Relaxed structures: Nb3In

In Nb3In, one In atom in 8 was replaced by Hg or Pb. All runs used one cell of 32 atoms, in which the atoms and the lattice relaxed.

Nb3In (Pm-3n), relaxed in LDA (our DFT code):
{"group": "Pm-3n", "cell": {"a": 5.219}, "sites": [["In", "2a", 0, 0, 0], ["Nb", "6c", 0, 0.5, 0.25]]}

Nb3In (Pm-3n), relaxed in OFR2 (VASP):
{"group": "Pm-3n", "cell": {"a": 5.271}, "sites": [["In", "2a", 0, 0, 0], ["Nb", "6c", 0, 0.5, 0.25]]}

Hg substituting for In in Nb3In (Pm-3n), 1 in 8, relaxed in r2SCAN (our DFT code):
{"group": "Im-3", "cell": {"a": 10.606}, "sites": [["Hg", "2a", 0, 0, 0], ["In", "6b", 0, 0, 0.5], ["In", "8c", 0.25, 0.25, 0.25], ["Nb", "24g", 0, 0.2499, 0.3736], ["Nb", "24g", 0, 0.2512, 0.1235]]}

Hg substituting for In in Nb3In (Pm-3n), 1 in 8, relaxed in PBEsol (Quantum ESPRESSO):
{"group": "Im-3", "cell": {"a": 10.503}, "sites": [["Hg", "2a", 0, 0, 0], ["In", "6b", 0, 0, 0.5], ["In", "8c", 0.25, 0.25, 0.25], ["Nb", "24g", 0, 0.2497, 0.374], ["Nb", "24g", 0, 0.2508, 0.1237]]}

Hg substituting for In in Nb3In (Pm-3n), 1 in 8, relaxed in LDA (our DFT code):
{"group": "Im-3", "cell": {"a": 10.432}, "sites": [["Hg", "2a", 0, 0, 0], ["In", "6b", 0, 0, 0.5], ["In", "8c", 0.25, 0.25, 0.25], ["Nb", "24g", 0, 0.25, 0.3741], ["Nb", "24g", 0, 0.2504, 0.1239]]}

Hg substituting for In in Nb3In (Pm-3n), 1 in 8, relaxed in OFR2 (VASP):
{"group": "Im-3", "cell": {"a": 10.535}, "sites": [["Hg", "2a", 0, 0, 0], ["In", "6b", 0, 0, 0.5], ["In", "8c", 0.25, 0.25, 0.25], ["Nb", "24g", 0, 0.2498, 0.3738], ["Nb", "24g", 0, 0.2511, 0.1237]]}

Pb substituting for In in Nb3In (Pm-3n), 1 in 8, relaxed in r2SCAN (our DFT code):
{"group": "Im-3", "cell": {"a": 10.625}, "sites": [["In", "6b", 0, 0, 0.5], ["In", "8c", 0.25, 0.25, 0.25], ["Nb", "24g", 0, 0.2499, 0.3755], ["Nb", "24g", 0, 0.2518, 0.1261], ["Pb", "2a", 0, 0, 0]]}

Pb substituting for In in Nb3In (Pm-3n), 1 in 8, relaxed in PBEsol (Quantum ESPRESSO):
{"group": "Im-3", "cell": {"a": 10.522}, "sites": [["In", "6b", 0, 0, 0.5], ["In", "8c", 0.25, 0.25, 0.25], ["Nb", "24g", 0, 0.2501, 0.3755], ["Nb", "24g", 0, 0.2517, 0.1259], ["Pb", "2a", 0, 0, 0]]}

Pb substituting for In in Nb3In (Pm-3n), 1 in 8, relaxed in LDA (our DFT code):
{"group": "Im-3", "cell": {"a": 10.451}, "sites": [["In", "6b", 0, 0, 0.5], ["In", "8c", 0.25, 0.25, 0.25], ["Nb", "24g", 0, 0.2499, 0.3754], ["Nb", "24g", 0, 0.2519, 0.126], ["Pb", "2a", 0, 0, 0]]}

Pb substituting for In in Nb3In (Pm-3n), 1 in 8, relaxed in OFR2 (VASP):
{"group": "Im-3", "cell": {"a": 10.553}, "sites": [["In", "6b", 0, 0, 0.5], ["In", "8c", 0.25, 0.25, 0.25], ["Nb", "24g", 0, 0.25, 0.3755], ["Nb", "24g", 0, 0.2517, 0.1259], ["Pb", "2a", 0, 0, 0]]}
